Relaxed structures: CaZn5

In CaZn5, a fraction x of the Zn atoms was replaced by Cu. Every composition used one cell of 6 atoms with 5 of these sites, and the atoms and the lattice relaxed.

CaZn5 (P6/mmm), relaxed in r2SCAN (VASP):
{"group": "P6/mmm", "cell": {"a": 5.34, "c": 4.162}, "sites": [["Ca", "1a", 0, 0, 0], ["Zn", "2c", "1/3", "2/3", 0], ["Zn", "3g", 0, 0.5, 0.5]]}

CaZn5 (P6/mmm), relaxed in vdW-DF-cx (SIESTA):
{"group": "P6/mmm", "cell": {"a": 5.265, "c": 4.142}, "sites": [["Ca", "1a", 0, 0, 0], ["Zn", "2c", "1/3", "2/3", 0], ["Zn", "3g", 0, 0.5, 0.5]]}

CaZn3Cu2 (P6/mmm), relaxed in vdW-DF-cx (SIESTA):
{"group": "P6/mmm", "cell": {"a": 5.169, "c": 4.126}, "sites": [["Ca", "1a", 0, 0, 0], ["Cu", "2c", "1/3", "2/3", 0], ["Zn", "3g", 0, 0.5, 0.5]]}

CaZn2Cu3 (Cmmm), relaxed in PBEsol (VASP):
{"group": "Cmmm", "cell": {"a": 5.184, "b": 8.751, "c": 4.072}, "sites": [["Ca", "2a", 0, 0, 0], ["Cu", "2c", 0, 0.5, 0.5], ["Cu", "4i", 0, 0.3377, 0], ["Zn", "4f", 0.25, 0.25, 0.5]]}

CaZn2Cu3 (Cmmm), relaxed in vdW-DF-cx (SIESTA):
{"group": "Cmmm", "cell": {"a": 5.174, "b": 8.81, "c": 4.089}, "sites": [["Ca", "2a", 0, 0, 0], ["Cu", "2c", 0, 0.5, 0.5], ["Cu", "4i", 0, 0.3373, 0], ["Zn", "4f", 0.25, 0.25, 0.5]]}

CaZnCu4 (Cmmm), relaxed in r2SCAN (VASP):
{"group": "Cmmm", "cell": {"a": 5.097, "b": 8.853, "c": 4.056}, "sites": [["Ca", "2a", 0, 0, 0], ["Cu", "4f", 0.25, 0.25, 0.5], ["Cu", "4i", 0, 0.3309, 0], ["Zn", "2c", 0, 0.5, 0.5]]}

CaZnCu4 (Cmmm), relaxed in vdW-DF-cx (SIESTA):
{"group": "Cmmm", "cell": {"a": 5.068, "b": 8.839, "c": 4.051}, "sites": [["Ca", "2a", 0, 0, 0], ["Cu", "4f", 0.25, 0.25, 0.5], ["Cu", "4i", 0, 0.3307, 0], ["Zn", "2c", 0, 0.5, 0.5]]}

CaCu5 (P6/mmm), relaxed in vdW-DF-cx (SIESTA):
{"group": "P6/mmm", "cell": {"a": 5.043, "c": 4.001}, "sites": [["Ca", "1a", 0, 0, 0], ["Cu", "2c", "1/3", "2/3", 0], ["Cu", "3g", 0, 0.5, 0.5]]}
